Relaxed structures: In3GaSe3S

One point defect at a time was put into In3GaSe3S: S vacancy; In-on-Se antisite (site 1 of 3). The perfect cell has 32 atoms. Its lattice was held, and the atoms relaxed.

A neutral S vacancy in In3GaSe3S (P3m1), 32-atom cell, relaxed in PBE+D3(BJ) (VASP):
{"group": "P3m1", "cell": {"a": 7.854, "c": 16.299}, "sites": [["Ga", "1b", "1/3", "2/3", 0.4234], ["Ga", "3d", 0.3273, 0.1636, 0.4221], ["In", "1a", 0, 0, 0.085], ["In", "1a", 0, 0, 0.914], ["In", "1b", "1/3", "2/3", 0.5843], ["In", "3d", 0.0012, 0.5006, 0.9101], ["In", "3d", 0.0014, 0.5007, 0.0815], ["In", "3d", 0.3017, 0.1509, 0.586], ["S", "3d", 0.5018, 0.0037, 0.6508], ["Se", "1a", 0, 0, 0.3487], ["Se", "1c", "2/3", "1/3", 0.1636], ["Se", "1c", "2/3", "1/3", 0.829], ["Se", "3d", 0.1646, 0.3293, 0.828], ["Se", "3d", 0.1678, 0.3355, 0.1659], ["Se", "3d", 0.5003, 0.0006, 0.3557]]}

A neutral In-on-Se antisite (site 1 of 3) in In3GaSe3S (P3m1), 32-atom cell, spin-polarized, relaxed in PBE+D3(BJ) (VASP):
{"group": "P3m1", "cell": {"a": 7.854, "c": 16.299}, "sites": [["Ga", "1c", "2/3", "1/3", 0.4216], ["Ga", "3d", 0.1668, 0.3337, 0.419], ["In", "1a", 0, 0, 0.7865], ["In", "1b", "1/3", "2/3", 0.0851], ["In", "1b", "1/3", "2/3", 0.9138], ["In", "1c", "2/3", "1/3", 0.5864], ["In", "3d", 0.1685, 0.337, 0.5802], ["In", "3d", 0.3185, 0.1593, 0.9137], ["In", "3d", 0.3389, 0.1694, 0.0862], ["S", "1b", "1/3", "2/3", 0.6541], ["S", "3d", 0.3247, 0.1623, 0.6557], ["Se", "1a", 0, 0, 0.166], ["Se", "1b", "1/3", "2/3", 0.3519], ["Se", "3d", 0.0031, 0.5016, 0.1706], ["Se", "3d", 0.334, 0.167, 0.3529], ["Se", "3d", 0.5012, 0.0023, 0.8331]]}
